Trigonal Hf2Mo2CN3 from first principles

This crystal was derived from Ti2Mo2CN3 (P3m1; itself made from MoN by substitution) by replacing Ti by Hf.

We optimised the atoms and lattice with plane-wave PBE in Quantum ESPRESSO, keeping the symmetry. For comparison we relaxed it with the machine-learned potential MACE-MPA-0 and PBEsol (VASP).

Computing times, on virtual CPUs of a shared server
Method | k-points | One run
PBE (Quantum ESPRESSO) | 16×16×4 | 1.8 min on 8 CPUs
PBEsol (VASP) | 16×16×4 | not given
r2SCAN (VASP) | 16×16×4 | not given
MACE-MPA-0 | n/a | under 1 s on 1 CPU
One run is the wall time to compute the 8-atom cell from scratch, at fixed geometry with those k-points, plus any analysis of its bands, orbitals and charges, which differs between methods.

A machine-learned potential finds that this structure, once disturbed, distorts and gains at least 14 meV per atom. The density of states is a broadened average over interpolated bands, and can be 20% or more from the value at the Fermi level itself. The formation energy's elemental references include diamond-cubic C.

Property | PBE | MACE-MPA-0 | PBEsol
Formation energy (eV/atom) | −0.641 | −0.663 | −0.821
Volume per atom (Å³) | 11.23 | 11.34 | 10.88
Bulk modulus (GPa) | n/a | 263 | n/a
Density of states within 0.4 eV of E_F (states/eV per atom) | 0.61 | n/a | 0.58

It has no band gap in PBE, and the states at the Fermi level are mainly Mo d and Hf d.

At 0 K, MACE-MPA-0 finds it unstable, with imaginary vibration in a supercell of 32 atoms (down to 113i cm⁻¹).

The crystal is trigonal (P3m1). Its primitive cell in JSON:
{"lattice_angstrom": [[0.0, 1.501, -2.5998], [0.0, 1.501, 2.5998], [11.514, 0.0, 0.0]], "species": ["C", "N", "N", "N", "Hf", "Hf", "Mo", "Mo"], "fractional": [[0.3333, 0.6667, 0.1164], [0.3333, 0.6667, 0.3817], [0.6667, 0.3333, 0.6214], [0.6667, 0.3333, 0.8776], [0.0, 0.0, 0.2503], [0.0, 0.0, 0.7504], [0.0, 0.0, 0.5008], [0.0, 0.0, 0.0015]]}